Orthorhombic BaSrMgHgN from first principles

BaSrMgHgN was derived from Ba2CoZnN (P4/mmm) by replacing Co by Mg, then making a 3 + 3 superlattice of Ba and Sr (100) planes (on the ordered crystal's own axes), then replacing Zn by Hg.

How was it computed?
PBEsol: plane-wave DFT (our DFT code), gave the structure
PET-OMat-S: machine-learned potential, relaxed for itself
r2SCAN: meta-GGA DFT (our DFT code), relaxed for itself

Computing times, on virtual CPUs of a shared AMD EPYC server
Method | k-points | One run
PBEsol (our DFT code) | 8×6×2 | 92 s on 1 CPU
r2SCAN (our DFT code) | 8×6×2 | 79 s on 2 CPUs
PET-OMat-S | n/a | under 1 s on 1 CPU
One run is the wall time to compute the 15-atom cell from scratch, at fixed geometry with those k-points, plus any analysis of its bands, orbitals and charges, which differs between methods.

PBEsol: This metal's shear constants change too much with the k-mesh or smearing to give. The density of states is a broadened average over interpolated bands, and can be 20% or more from the value at the Fermi level itself.

What does the calculation predict?
Method | Formation energy (eV/atom) | Volume per atom (Å³) | Density of states within 0.4 eV of E_F (states/eV per atom)
PBEsol | −0.501 | 25.40 | 0.61
PET-OMat-S | −0.441 | 27.08 | n/a
r2SCAN | −0.518 | 26.28 | 0.61

It has no band gap in PBEsol. Local-orbital PBEsol in the program SIESTA disagrees on the formation energy, giving −0.648 eV/atom.

What is known of its stability?
At 0 K, PBEsol finds no imaginary vibration at the zone centre, though r2SCAN finds it unstable, with imaginary vibration at the zone centre (down to 84i cm⁻¹).

Where are the atoms?
data_BaSrMgHgN
_symmetry_space_group_name_H-M 'Pmmm'
_symmetry_Int_Tables_number 47
_cell_length_a 4.151
_cell_length_b 5.491
_cell_length_c 16.717
_cell_angle_alpha 90
_cell_angle_beta 90
_cell_angle_gamma 90
loop_
_atom_site_label
_atom_site_fract_x
_atom_site_fract_y
_atom_site_fract_z
N1 0.5 0 0.3426
N2 0.5 0 0
Mg1 0 0 0.3418
Mg2 0 0 0
Hg1 0 0.5 0.5
Hg2 0 0.5 0.1754
Sr1 0.5 0.5 0.3394
Ba1 0.5 0.5 0
Sr2 0.5 0 0.5
Ba2 0.5 0 0.1711